Relaxed structures: GaAl5As6

In GaAl5As6, one As atom in 24 (site 3 of 4) was replaced by S, Ge or Se. All runs used one cell of 48 atoms, in which the atoms and the lattice relaxed.

S substituting for As (site 3 of 4) in GaAl5As6 (Pmm2), 1 in 24, relaxed in r2SCAN:
{"group": "Amm2", "cell": {"a": 12.004, "b": 16.074, "c": 11.324}, "sites": [["Al", "2b", 0.5, 0, 0.3756], ["Al", "2b", 0.5, 0, 0.8758], ["Al", "4c", 0.164, 0, 0.8739], ["Al", "4c", 0.1664, 0, 0.3742], ["Al", "4e", 0.5, 0.2493, 0.3747], ["Al", "8f", 0.167, 0.2494, 0.3759], ["Al", "8f", 0.3331, 0.1241, 0.1243], ["Al", "8f", 0.334, 0.1254, 0.6267], ["As", "2a", 0, 0, 0.2497], ["As", "4c", 0.3314, 0, 0.7501], ["As", "4c", 0.3334, 0, 0.2501], ["As", "4d", 0, 0.2492, 0.2519], ["As", "4e", 0.5, 0.1249, 0.5005], ["As", "4e", 0.5, 0.1253, 0.9991], ["As", "8f", 0.1654, 0.1246, 0.998], ["As", "8f", 0.1673, 0.124, 0.501], ["As", "8f", 0.3328, 0.2489, 0.2497], ["Ga", "4d", 0, 0.125, 0.1249], ["Ga", "4d", 0, 0.1298, 0.623], ["S", "2a", 0, 0, 0.7518]]}

S substituting for As (site 3 of 4) in GaAl5As6 (Pmm2), 1 in 24, relaxed in PBEsol:
{"group": "Amm2", "cell": {"a": 12.018, "b": 16.04, "c": 11.306}, "sites": [["Al", "2b", 0.5, 0, 0.3755], ["Al", "2b", 0.5, 0, 0.8758], ["Al", "4c", 0.1637, 0, 0.8735], ["Al", "4c", 0.1666, 0, 0.374], ["Al", "4e", 0.5, 0.2491, 0.3744], ["Al", "8f", 0.1672, 0.2492, 0.3762], ["Al", "8f", 0.333, 0.124, 0.1235], ["Al", "8f", 0.3341, 0.1256, 0.6266], ["As", "2a", 0, 0, 0.2497], ["As", "4c", 0.3315, 0, 0.7501], ["As", "4c", 0.3336, 0, 0.2499], ["As", "4d", 0, 0.2495, 0.2523], ["As", "4e", 0.5, 0.1249, 0.5006], ["As", "4e", 0.5, 0.1255, 0.9988], ["As", "8f", 0.1649, 0.1246, 0.9982], ["As", "8f", 0.1671, 0.1237, 0.5017], ["As", "8f", 0.3327, 0.2486, 0.2497], ["Ga", "4d", 0, 0.1252, 0.1251], ["Ga", "4d", 0, 0.1288, 0.6236], ["S", "2a", 0, 0, 0.7508]]}

Ge substituting for As (site 3 of 4) in GaAl5As6 (Pmm2), 1 in 24, relaxed in r2SCAN:
{"group": "Amm2", "cell": {"a": 12.025, "b": 16.018, "c": 11.415}, "sites": [["Al", "2b", 0.5, 0, 0.3754], ["Al", "2b", 0.5, 0, 0.8754], ["Al", "4c", 0.1658, 0, 0.8765], ["Al", "4c", 0.167, 0, 0.3748], ["Al", "4e", 0.5, 0.2497, 0.8756], ["Al", "8f", 0.1665, 0.2494, 0.8737], ["Al", "8f", 0.3328, 0.1248, 0.6245], ["Al", "8f", 0.3337, 0.1256, 0.1264], ["As", "2a", 0, 0, 0.2502], ["As", "4c", 0.3333, 0, 0.75], ["As", "4c", 0.3338, 0, 0.2499], ["As", "4d", 0, 0.2489, 0.7492], ["As", "4e", 0.5, 0.1248, 0.0005], ["As", "4e", 0.5, 0.125, 0.4998], ["As", "8f", 0.1667, 0.1256, 0.4984], ["As", "8f", 0.1676, 0.1255, 0.0012], ["As", "8f", 0.3339, 0.2492, 0.7502], ["Ga", "4d", 0, 0.1216, 0.6243], ["Ga", "4d", 0, 0.1255, 0.1245], ["Ge", "2a", 0, 0, 0.7514]]}

Ge substituting for As (site 3 of 4) in GaAl5As6 (Pmm2), 1 in 24, relaxed in PBEsol:
{"group": "Amm2", "cell": {"a": 12.034, "b": 16.004, "c": 11.387}, "sites": [["Al", "2b", 0.5, 0, 0.3752], ["Al", "2b", 0.5, 0, 0.8751], ["Al", "4c", 0.1659, 0, 0.8756], ["Al", "4c", 0.1669, 0, 0.3749], ["Al", "4e", 0.5, 0.2496, 0.8757], ["Al", "8f", 0.1663, 0.2493, 0.8736], ["Al", "8f", 0.3327, 0.1246, 0.6243], ["Al", "8f", 0.3336, 0.1257, 0.1263], ["As", "2a", 0, 0, 0.25], ["As", "4c", 0.3335, 0, 0.7503], ["As", "4c", 0.3336, 0, 0.25], ["As", "4d", 0, 0.2489, 0.7487], ["As", "4e", 0.5, 0.1248, 0.0007], ["As", "4e", 0.5, 0.125, 0.4998], ["As", "8f", 0.1662, 0.1257, 0.4988], ["As", "8f", 0.1674, 0.1254, 0.0013], ["As", "8f", 0.3339, 0.2491, 0.7503], ["Ga", "4d", 0, 0.1215, 0.6247], ["Ga", "4d", 0, 0.1253, 0.1243], ["Ge", "2a", 0, 0, 0.752]]}

Se substituting for As (site 3 of 4) in GaAl5As6 (Pmm2), 1 in 24, relaxed in r2SCAN:
{"group": "Amm2", "cell": {"a": 12.029, "b": 16.097, "c": 11.345}, "sites": [["Al", "2b", 0.5, 0, 0.3756], ["Al", "2b", 0.5, 0, 0.876], ["Al", "4c", 0.1666, 0, 0.374], ["Al", "4c", 0.1704, 0, 0.8785], ["Al", "4e", 0.5, 0.2498, 0.3754], ["Al", "8f", 0.1676, 0.2499, 0.3749], ["Al", "8f", 0.3337, 0.1245, 0.1253], ["Al", "8f", 0.3342, 0.1255, 0.6263], ["As", "2a", 0, 0, 0.2501], ["As", "4c", 0.333, 0, 0.7496], ["As", "4c", 0.3335, 0, 0.2502], ["As", "4d", 0, 0.2487, 0.2518], ["As", "4e", 0.5, 0.1249, 0.5002], ["As", "4e", 0.5, 0.1251, 0.9997], ["As", "8f", 0.1663, 0.1253, 0.9996], ["As", "8f", 0.1682, 0.1246, 0.4995], ["As", "8f", 0.3335, 0.2495, 0.2499], ["Ga", "4d", 0, 0.1245, 0.1252], ["Ga", "4d", 0, 0.133, 0.6187], ["Se", "2a", 0, 0, 0.7499]]}

Se substituting for As (site 3 of 4) in GaAl5As6 (Pmm2), 1 in 24, relaxed in PBEsol:
{"group": "Amm2", "cell": {"a": 12.048, "b": 16.068, "c": 11.333}, "sites": [["Al", "2b", 0.5, 0, 0.3754], ["Al", "2b", 0.5, 0, 0.8758], ["Al", "4c", 0.1668, 0, 0.3739], ["Al", "4c", 0.1703, 0, 0.8783], ["Al", "4e", 0.5, 0.2497, 0.3752], ["Al", "8f", 0.1678, 0.2498, 0.375], ["Al", "8f", 0.3336, 0.1244, 0.1247], ["Al", "8f", 0.3343, 0.1256, 0.626], ["As", "2a", 0, 0, 0.2501], ["As", "4c", 0.3331, 0, 0.7495], ["As", "4c", 0.3336, 0, 0.2501], ["As", "4d", 0, 0.2488, 0.2521], ["As", "4e", 0.5, 0.1249, 0.5002], ["As", "4e", 0.5, 0.1252, 0.9995], ["As", "8f", 0.1658, 0.1254, 0.9999], ["As", "8f", 0.168, 0.1244, 0.5001], ["As", "8f", 0.3336, 0.2493, 0.2498], ["Ga", "4d", 0, 0.1247, 0.1254], ["Ga", "4d", 0, 0.1323, 0.6192], ["Se", "2a", 0, 0, 0.7495]]}
